Relaxed structures: SnMoSe4

In SnMoSe4, every Se atom was replaced by S or Te. Each began in the structure of SnMoSe4, and the atoms and the lattice relaxed within its symmetry.

SnMoS4 (P2/m), held on the lattice of SnMoSe4, relaxed in rev-vdW-DF2 (VASP):
{"group": "P2/m", "cell": {"a": 5.733, "b": 3.563, "c": 6.908, "beta": 92.9}, "sites": [["Mo", "1f", 0, 0.5, 0.5], ["S", "2m", 0.2381, 0, 0.3578], ["S", "2n", 0.2414, 0.5, 0.7948], ["Sn", "1a", 0, 0, 0]]}
